Relaxed structures: CsGeI2Br

Superlattices of CsGeI2Br and CsSnI2Br were built with (100) interfaces. Each has n planes of Ge and then n of Sn, and n was varied. Each stands free: its atoms and lattice relaxed, so the two kinds of layer share one in-plane lattice. The two pure crystals are given unstrained, in the same structure.

CsGeI2Br (Pmmm), unstable to distortion according to a learned potential, relaxed in PBEsol (VASP):
{"group": "Pmmm", "cell": {"a": 4.332, "b": 5.462, "c": 7.944}, "sites": [["Br", "1f", 0.5, 0.5, 0], ["Cs", "1h", 0.5, 0.5, 0.5], ["Ge", "1b", 0.5, 0, 0], ["I", "2q", 0, 0, 0.2604]]}

Cs2SnGeI4Br2 (Pmmm), 2 + 2 superlattice, unstable to distortion according to a learned potential, relaxed in PBEsol (VASP):
{"group": "Pmmm", "cell": {"a": 5.612, "b": 8.062, "c": 17.684}, "sites": [["Br", "2s", 0.5, 0, 0.1229], ["Br", "2s", 0.5, 0, 0.3768], ["Cs", "2t", 0.5, 0.5, 0.1278], ["Cs", "2t", 0.5, 0.5, 0.3786], ["Ge", "2q", 0, 0, 0.3788], ["I", "2m", 0, 0.2718, 0], ["I", "2n", 0, 0.2591, 0.5], ["I", "4u", 0, 0.2664, 0.2599], ["Sn", "2q", 0, 0, 0.129]]}

CsSnI2Br (Pmmm), unstable to distortion according to a learned potential, relaxed in PBEsol (VASP):
{"group": "Pmmm", "cell": {"a": 4.501, "b": 5.729, "c": 8.213}, "sites": [["Br", "1f", 0.5, 0.5, 0], ["Cs", "1h", 0.5, 0.5, 0.5], ["I", "2q", 0, 0, 0.2715], ["Sn", "1b", 0.5, 0, 0]]}
